Computed properties of Cu2SO (Fmmm)

Cu2SO was derived from CuO (C2/c) by replacing 50% of the O by S in an ordered pattern.

Structure relaxed by r2SCAN in our DFT code. Relaxed separately: the hybrid HSE06 (our DFT code), PBEsol (our DFT code) and the machine-learned potential MACE-MPA-0.

Computing times, on virtual CPUs of a shared AMD EPYC server
Method | k-points | One run
r2SCAN (our DFT code) | 9×9×9 | 2 min on 1 CPU
r2SCAN (VASP) | 9×9×9 | not given
PBEsol (our DFT code) | 9×9×9 | 57 s on 1 CPU
MS1 (VASP) | 9×9×9 | not given
r2SCAN+D4 (our DFT code) | 9×9×9 | 70 s on 1 CPU
HSE06 (our DFT code) | 7×7×7 | 73 s on 6 CPUs
MACE-MPA-0 | n/a | under 1 s on 1 CPU
PBEsol+DMFT (w2dynamics) | 8×8×8 | not given
One run is the wall time to compute the 8-atom cell from scratch, at fixed geometry with those k-points, plus any analysis of its bands, orbitals and charges, which differs between methods. DMFT's k-points and times are for primitive cells, which can have fewer atoms, and one run covers its bands and all the iterations of its loop.

A machine-learned potential finds that this structure, once disturbed, distorts and gains at least 32 meV per atom. The formation energy's elemental references include the S8 molecule. HSE06 tends to make a metal's bands too wide and its moments too large, so a GGA is often nearer to measurement. The density of states is a broadened average over interpolated bands, and can be 20% or more from the value at the Fermi level itself.

Formation energy (eV/atom): r2SCAN gives −0.363, HSE06 gives −0.182, PBEsol gives −0.294, MACE-MPA-0 gives −0.355
Volume per atom (Å³): r2SCAN gives 14.16, HSE06 gives 14.84, PBEsol gives 13.90, MACE-MPA-0 gives 14.02
Density of states within 0.4 eV of E_F (states/eV per atom): r2SCAN gives 0.47, HSE06 gives 0.19, PBEsol gives 0.46

It has no band gap in r2SCAN, and the states at the Fermi level are mainly Cu d and O p. It has none in HSE06 either. Dynamical mean-field theory (PBEsol+DMFT in w2dynamics; U = 9.4 eV and J = 0.98 eV on Cu d; a static U of 8 eV on O p and 3 eV on S p) describes the paramagnet at 600 K. Such results depend on U and J, and some true Mott insulators stay metals. The paramagnet is a Fermi liquid. It has a mass enhancement of 1.0 and no large unscreened d moment.

At 0 K, r2SCAN finds it unstable, with imaginary vibration at the zone centre (down to 27i cm⁻¹), though local-orbital PBEsol in the program SIESTA finds no imaginary vibration at the zone centre.

The crystal is orthorhombic (Fmmm). Its primitive cell in fractional coordinates:
a, b, c = 4.501, 4.501, 6.478 Å; α, β, γ = 111.38°, 111.38°, 87.17°
S 0.3733 0.3733 0.7465
S 0.1267 0.1267 0.2535
O 0.8717 0.8717 0.7435
O 0.6283 0.6283 0.2566
Cu 0.25 0.25 0
Cu 0.75 0.75 0
Cu 0.53 0.97 0.5
Cu 0.97 0.53 0.5